Relaxed structures: Cu2CdGeS4

In Cu2CdGeS4, one Ge atom in 4 was replaced by Ga or Bi. All runs used one cell of 32 atoms, in which the atoms and the lattice relaxed.

Cu2CdGeS4 (Pmn21), relaxed in r2SCAN+SOC:
{"group": "Pmn2_1", "cell": {"a": 7.697, "b": 6.536, "c": 6.292}, "sites": [["Cd", "2a", 0, 0.3423, 0.4933], ["Cu", "4b", 0.2492, 0.172, 0.995], ["Ge", "2a", 0, 0.6776, 0.9908], ["S", "2a", 0, 0.3451, 0.8978], ["S", "2a", 0, 0.7045, 0.3474], ["S", "4b", 0.2304, 0.8449, 0.8579]]}

Ga substituting for Ge in Cu2CdGeS4 (Pmn21), 1 in 4, relaxed in r2SCAN:
32
Lattice="0 -6.5551 6.3044 0 6.5557 6.305 -7.6691 -0.0003 -6.3047" pbc="T T T"
Cu -5.737 1.125 -3.118
S -5.603 -1.017 -2.247
Cu -5.765 -1.125 0.045
Cu -1.917 -1.119 0.047
Cd -3.792 2.221 0.053
S -5.882 -5.559 0.914
S -5.893 1.028 0.88
S -1.787 0.996 0.914
S -3.843 -1.952 0.961
Cd 0 -2.267 3.194
Ge -3.836 -2.109 3.211
Cu -5.749 1.13 3.176
Cu -1.932 1.125 3.187
Ge -3.833 4.446 3.211
S -3.83 -4.286 3.805
S -3.84 2.269 3.805
S -5.601 -1.007 4.055
S -2.067 -1.016 4.058
S 0 1.949 4.102
S -2.068 5.549 4.056
Cu -1.904 -1.125 6.35
Ga 0 -4.448 6.354
Cu -5.752 -1.118 6.351
Ge 0 2.118 6.351
Cd -3.878 2.222 6.358
S 0 4.297 6.938
S 0 -2.244 6.952
S -1.776 1.028 7.185
S -3.826 -1.952 7.266
Cd 0 -2.228 9.457
Cu -1.92 1.13 9.48
S 0 1.946 10.383

Ga substituting for Ge in Cu2CdGeS4 (Pmn21), 1 in 4, relaxed in PBEsol:
32
Lattice="0 -6.5051 6.2586 0 6.5056 6.2592 -7.6029 -0.0003 -6.2589" pbc="T T T"
Cu -5.687 1.108 -3.092
S -5.571 -0.996 -2.219
Cu -5.714 -1.108 0.043
Cu -1.901 -1.105 0.044
Cd -3.762 2.209 0.048
S -5.821 -5.524 0.917
S -3.81 -1.935 0.929
S -5.825 1.006 0.887
S -1.782 0.981 0.917
Cd 0 -2.249 3.164
Ge -3.804 -2.102 3.188
Cu -5.699 1.112 3.152
Cu -1.916 1.108 3.167
Ge -3.799 4.404 3.188
S -3.796 -4.288 3.781
S -3.807 2.217 3.782
S -5.57 -0.985 4.038
S -2.032 -0.996 4.04
S 0 1.931 4.048
S -2.033 5.52 4.038
Ga 0 -4.405 6.309
Cu -5.701 -1.105 6.302
Cu -1.889 -1.108 6.302
Ge 0 2.109 6.307
Cd -3.841 2.209 6.307
S 0 -2.202 6.905
S 0 4.299 6.891
S -1.778 1.006 7.146
S -3.793 -1.935 7.188
Cd 0 -2.214 9.39
Cu -1.903 1.113 9.411
S 0 1.931 10.291

Ga substituting for Ge in Cu2CdGeS4 (Pmn21), 1 in 4, relaxed in r2SCAN+SOC:
32
Lattice="0 -6.5528 6.3038 0 6.5532 6.3043 -7.6694 -0.0002 -6.3041" pbc="T T T"
Cu -5.737 1.125 -3.116
S -5.603 -1.017 -2.247
Cu -5.765 -1.124 0.045
Cu -1.918 -1.118 0.048
Cd -3.793 2.219 0.052
S -5.882 -5.555 0.914
S -5.893 1.028 0.881
S -1.787 0.998 0.914
S -3.843 -1.954 0.961
Cd 0 -2.265 3.192
Ge -3.837 -2.109 3.21
Cu -5.749 1.129 3.176
Cu -1.932 1.125 3.188
Ge -3.833 4.444 3.211
S -3.83 -4.286 3.805
S -3.84 2.267 3.805
S -5.602 -1.007 4.055
S -2.066 -1.016 4.057
S 0 1.949 4.101
S -2.068 5.546 4.056
Cu -1.904 -1.124 6.349
Ga 0 -4.446 6.353
Cu -5.752 -1.117 6.352
Ge 0 2.118 6.351
Cd -3.877 2.219 6.356
S 0 4.297 6.937
S 0 -2.242 6.951
S -1.776 1.028 7.185
S -3.826 -1.954 7.265
Cd 0 -2.226 9.456
Cu -1.92 1.129 9.48
S 0 1.947 10.381

Bi substituting for Ge in Cu2CdGeS4 (Pmn21), 1 in 4, relaxed in r2SCAN:
32
Lattice="0 -6.6133 6.3533 0 6.6417 6.383 -7.7583 -0.0142 -6.3682" pbc="T T T"
Cu -5.785 1.076 -3.067
S -5.688 -1.093 -2.258
Cu -2.011 -1.185 0.047
Cu -5.819 -1.089 0.043
Cd -3.84 2.267 0.047
S -5.943 1.087 0.826
S -5.767 -5.767 1.03
S -3.931 -2.007 0.995
S -1.991 0.861 1.045
Cd 0 -2.253 3.108
Cu -5.763 1.136 3.117
Ge -3.876 -2.144 3.255
Cu -1.973 1.09 3.301
Ge -3.882 4.484 3.27
S -3.867 -4.326 3.849
S -3.892 2.302 3.864
S -2.071 -1.079 4.11
S -5.608 -0.989 4.111
S 0 1.989 4.138
S -2.15 5.638 4.126
Bi 0 -4.413 6.39
Cu -5.748 -1.171 6.415
Cu -1.939 -1.075 6.411
Ge 0 2.169 6.396
Cd -3.918 2.281 6.415
S 0 4.371 6.928
S 0 -1.908 7.208
S -1.815 1.101 7.195
S -3.828 -1.992 7.364
Cu -1.995 1.15 9.486
Cd 0 -2.172 9.713
S 0 1.95 10.143

Bi substituting for Ge in Cu2CdGeS4 (Pmn21), 1 in 4, relaxed in PBEsol:
32
Lattice="0 -6.5603 6.3031 0 6.5872 6.3312 -7.6913 -0.0135 -6.3171" pbc="T T T"
Cu -5.734 1.074 -3.034
S -5.653 -1.065 -2.231
Cu -1.98 -1.172 0.042
Cu -5.761 -1.084 0.037
Cd -3.806 2.253 0.043
S -5.872 1.059 0.835
S -5.704 -5.726 1.032
S -3.89 -1.98 0.957
S -1.987 0.848 1.046
Cd 0 -2.23 3.087
Cu -5.709 1.112 3.103
Ge -3.844 -2.131 3.226
Ge -3.847 4.443 3.24
Cu -1.957 1.087 3.283
S -3.832 -4.323 3.82
S -3.859 2.251 3.834
S -2.038 -1.052 4.086
S -5.583 -0.969 4.086
S 0 1.963 4.087
S -2.108 5.605 4.1
Bi 0 -4.373 6.336
Cu -5.712 -1.159 6.359
Cu -1.931 -1.071 6.354
Ge 0 2.153 6.356
Cd -3.886 2.267 6.36
S 0 4.369 6.881
S 0 -1.875 7.147
S -1.82 1.072 7.152
S -3.801 -1.967 7.274
Cu -1.982 1.125 9.42
Cd 0 -2.17 9.627
S 0 1.937 10.042

Bi substituting for Ge in Cu2CdGeS4 (Pmn21), 1 in 4, relaxed in r2SCAN+SOC:
32
Lattice="0 -6.6148 6.3518 0 6.6446 6.383 -7.7566 -0.0149 -6.3674" pbc="T T T"
Cu -5.785 1.073 -3.069
S -5.687 -1.096 -2.257
Cu -2.012 -1.185 0.048
Cu -5.818 -1.085 0.045
Cd -3.834 2.268 0.046
S -5.94 1.09 0.825
S -5.764 -5.773 1.031
S -3.931 -2.008 0.995
S -1.993 0.856 1.047
Cd 0 -2.258 3.109
Cu -5.763 1.137 3.115
Ge -3.876 -2.145 3.255
Cu -1.972 1.088 3.299
Ge -3.881 4.484 3.271
S -3.866 -4.327 3.849
S -3.891 2.302 3.864
S -2.069 -1.081 4.11
S -5.607 -0.99 4.11
S 0 1.991 4.137
S -2.15 5.64 4.126
Bi 0 -4.41 6.39
Cu -5.745 -1.17 6.415
Cu -1.938 -1.07 6.412
Ge 0 2.172 6.395
Cd -3.922 2.283 6.414
S 0 4.373 6.929
S 0 -1.898 7.208
S -1.817 1.105 7.193
S -3.826 -1.993 7.363
Cu -1.994 1.152 9.483
Cd 0 -2.171 9.71
S 0 1.948 10.137
